Pb2ZnSe3 (Immm)

This crystal was modelled from Pb2HgTe3 (Immm; itself made from PbTe by substitution) by replacing Te by Se, then replacing Hg by Zn.

How was it computed?
PBE: plane-wave DFT (VASP), gave the structure
PET-OMat-S: machine-learned potential, relaxed for itself

Computing times, on virtual CPUs of a shared server
Method | k-points | One run
PBE (VASP) | 8×8×8 | 3.8 min on 1 CPU
PET-OMat-S | n/a | under 1 s on 1 CPU
One run is the wall time to compute the 6-atom cell from scratch, at fixed geometry with those k-points, plus any analysis of its bands, orbitals and charges, which differs between methods.

A machine-learned potential finds that this structure, once disturbed, distorts and gains at least 56 meV per atom.

What does the calculation predict?
Property | Method and value
Formation energy (eV/atom) | PBE gives −0.465, PET-OMat-S gives −0.468
Volume per atom (Å³) | PBE gives 26.51, PET-OMat-S gives 26.43

It has no band gap in PBE.

What is known of its stability?
At 0 K, PET-OMat-S finds it unstable against strain.

Where are the atoms?
The crystal is orthorhombic (Immm). Its primitive cell in POSCAR format:
Pb2ZnSe3
1.0
-4.0964 0 0
0 6.1223 0
2.0482 -3.0611 -6.3419
Se Zn Pb
3 1 2
Direct
0 0 0
0.6383 0.6383 0.2767
0.3617 0.3617 0.7233
0 0.5 0
0.6684 0.1684 0.3368
0.3316 0.8316 0.6632

Zn has 6 Se at 2.70 to 3.06 Å; Pb has 6 Se at 2.96 to 3.19 Å.